Hexagonal Lu2Ni12As7 from first principles

The starting structure is Materials Project mp-973921.

Method
VASP relaxed the atoms and the lattice in PBE, with PBE PAW potentials (Ni_pv, As, Lu_3), a 520 eV cutoff, Gaussian smearing of 0.1 eV and 3×3×7 k-points along the computed cell's own vectors. The spins are collinear and spin–orbit coupling is left out, so no moment has an orbital part. An atom's moment is the part within a sphere round it, so the atoms' moments needn't add up to the cell's.

Computing times, on virtual CPUs of a shared Intel Xeon server
Method | k-points | Work | Runs | Total CPU time
PBE (VASP) | 3×3×7 | 1 cell of 21 atoms, relaxed | 4 | 3.2 h
A total includes any relaxation, mostly from another method's geometry, and further runs for band edges, spin states, other properties or references, whose cells and meshes can differ.

The PBE formation energy is against the pure elements, each relaxed by the same method, and has no fitted corrections. In a test on known compounds, such values lay typically 0.05 eV per atom from measured enthalpies, and over 0.18 in one case of ten. It doesn't show whether the crystal is stable against other compounds.

Structure
The crystal is hexagonal, P-6 (No. 174), with a = 9.328 Å, c = 3.798 Å. These and the sites are of the conventional cell, and the computed one has 21 atoms.

Element | Site | Position | Spin moment in PBE (μB)
Ni | 3j | 0.0519, 0.5376, 0 | 0.00
Ni | 3k | 0.3826, 0.2894, 1/2 | 0.00
Ni | 3j | 0.2753, 0.0489, 0 | 0.00
Ni | 3k | 0.2177, 0.4557, 1/2 | 0.00
As | 1c | 1/3, 2/3, 0 | 0.00
As | 3k | 0.4448, 0.0762, 1/2 | 0.00
As | 3j | 0.2139, 0.2618, 0 | 0.00
Lu | 1e | 2/3, 1/3, 0 | 0.00
Lu | 1b | 0, 0, 1/2 | 0.00

Results
Net spin moment of the 21-atom cell: PBE gives 0.00 μB
Formation energy: PBE gives −0.511 eV/atom
Volume: PBE gives 13.63 Å³ per atom

In PBE the state given has no atom with a moment of 0.1 μB or more, and no gap or one of under 0.1 eV. Its spins started with sizes of 1.5 μB on Ni. The crystal was first relaxed from a start with parallel spins, and two other patterns of signs were then tried at that geometry. Both ended with much the same moments as the first. An order that wasn't tried may lie lower. The relaxation kept the symmetry of the atoms and their starting spins. Any distortions of under 0.02 Å were then averaged out.